Computed properties of SnReS2Se2 (Cm)

This crystal was derived from SnMoS2Se2 (Cm; itself made from SnSSe by substitution) by replacing Mo by Re.

Method
The geometry is from rVV10 (our DFT code, 420 eV cutoff) under symmetry constraints. Single-point runs followed with the hybrid HSEsol (our DFT code), r2SCAN (our DFT code) and LDA (VASP).

Computing times, on virtual CPUs of a shared Intel Xeon (Granite Rapids) server
Method | k-points | One run
rVV10 (our DFT code) | 11×7×11 | 1.7 min on 12 CPUs
LDA (VASP) | 11×7×11 | not given
r2SCAN (our DFT code) | 11×7×11 | 2.6 min on 8 CPUs
HSEsol (our DFT code) | 6×4×6 | 4.7 min on 12 CPUs
One run is the wall time to compute the 6-atom cell from scratch, at fixed geometry with those k-points, plus any analysis of its bands, orbitals and charges, which differs between methods.

A machine-learned potential finds that this structure, once disturbed, distorts and gains at least 44 meV per atom. The density of states is a broadened average over interpolated bands, and can be 20% or more from the value at the Fermi level itself. The formation energy's elemental references include the S8 molecule. Bulk SnReS2Se2 was computed with parallel spins. At its relaxed geometry under rVV10, the lower of two antiparallel starts ends within 15 meV per magnetic atom, so the true order is left open. The geometry comes from the rVV10 functional, which tends to make lattice constants too large, by up to about 3%.

Properties
Formation energy (eV/atom): rVV10 gives −0.280
Spin moment per atom (μB): rVV10 gives 0.16, HSEsol gives 0.26, r2SCAN gives 0.23, LDA gives 0.12
Volume per atom (Å³): rVV10 gives 23.46
Density of states at E_F (states/eV per atom): rVV10 gives 0.48, r2SCAN gives 0.34, LDA gives 0.68

It has no band gap in rVV10.

Structure
The crystal is monoclinic (Cm). Its primitive cell in POSCAR format:
SnReS2Se2
1.0
0 3.6876 0
-3.0463 0 6.0919
3.4268 -1.8438 5.6763
S Se Re Sn
2 2 1 1
Direct
0.6208 0.6895 0.2416
0.1275 0.2459 0.255
0.3735 0.6542 0.7471
0.8671 0.0964 0.7341
0.0205 0.6375 0.041
0.4906 0.1764 0.9812